Relaxed structures: LaVN2

Films of LaVN2 with (10-10) faces were cut to different thicknesses. Each has the bulk's composition, and bare surfaces. Indices refer to the conventional cell of the ordered crystal (P3121). The in-plane lattice was held at the bulk's, and all atoms relaxed.

The (10-10) surface of LaVN2 (P3121), 6.4 Å film, spin-polarized, relaxed in PBEsol:
16
Lattice="5.5321 0 0 0 6.5745 0 0 0 19.1297" pbc="T T F"
N 0.428 4.773 6.637
V 5.084 3.405 7.199
La 4.771 0.046 7.336
N 0.663 2.041 7.725
N 4.371 4.155 8.709
La 1.837 4.375 8.715
V 1.628 1.125 9.043
N 3.207 0.148 9.425
N 0.441 6.426 9.705
V 4.394 5.449 10.087
La 4.603 2.199 10.415
N 1.605 2.419 10.421
N 3.429 4.533 11.405
La 2.005 6.529 11.794
V 2.318 3.169 11.931
N 3.194 1.801 12.493

The (10-10) surface of LaVN2 (P3121), 11.2 Å film, spin-polarized, relaxed in PBEsol:
28
Lattice="5.5321 0 0 0 6.5745 0 0 0 23.9191" pbc="T T F"
N 0.556 4.735 6.69
V 5.168 3.384 7.222
La 4.811 6.564 7.296
N 0.691 1.98 7.733
N 4.409 4.107 8.716
La 1.867 4.356 8.855
V 1.657 1.068 9.073
N 3.248 0.126 9.24
N 0.468 6.377 9.629
V 4.421 5.439 10.113
La 4.531 2.163 10.396
N 1.601 2.272 10.418
N 3.23 4.51 11.237
La 1.805 0 11.959
V 2.047 3.287 11.96
N 3.23 2.065 12.682
N 1.601 4.303 13.502
La 4.531 4.412 13.523
V 4.421 1.135 13.806
N 0.468 0.197 14.29
N 3.248 6.448 14.68
V 1.657 5.506 14.846
La 1.867 2.218 15.064
N 4.41 2.468 15.203
N 0.691 4.595 16.186
La 4.811 0.01 16.623
V 5.169 3.191 16.698
N 0.556 1.839 17.229

The (10-10) surface of LaVN2 (P3121), 16.0 Å film, spin-polarized, relaxed in PBEsol:
40
Lattice="5.5321 0 0 0 6.5745 0 0 0 28.7084" pbc="T T F"
N 0.586 4.738 6.687
V 5.195 3.387 7.215
La 4.843 6.569 7.292
N 0.717 1.987 7.744
N 4.429 4.113 8.706
La 1.889 4.361 8.856
V 1.683 1.073 9.079
N 3.277 0.136 9.228
N 0.496 6.382 9.637
V 4.443 5.443 10.103
La 4.565 2.169 10.379
N 1.618 2.281 10.425
N 3.251 4.528 11.245
V 2.101 3.285 11.968
La 1.832 6.562 11.986
N 3.291 2.063 12.635
N 1.614 4.239 13.521
La 4.52 4.382 13.586
V 4.38 1.094 13.839
N 0.448 0.149 14.201
N 3.214 6.426 14.508
V 1.614 5.481 14.87
La 1.754 2.193 15.123
N 4.38 2.336 15.188
N 0.525 4.512 16.074
La 4.598 0.012 16.723
V 4.868 3.29 16.741
N 0.485 2.047 17.464
N 4.384 4.293 18.284
La 1.799 4.406 18.33
V 1.677 1.131 18.605
N 3.262 0.192 19.072
N 0.511 6.439 19.48
V 4.45 5.502 19.63
La 4.655 2.213 19.853
N 1.663 2.461 20.002
N 3.483 4.587 20.965
La 2.077 0.005 21.416
V 2.429 3.187 21.493
N 3.352 1.837 22.021
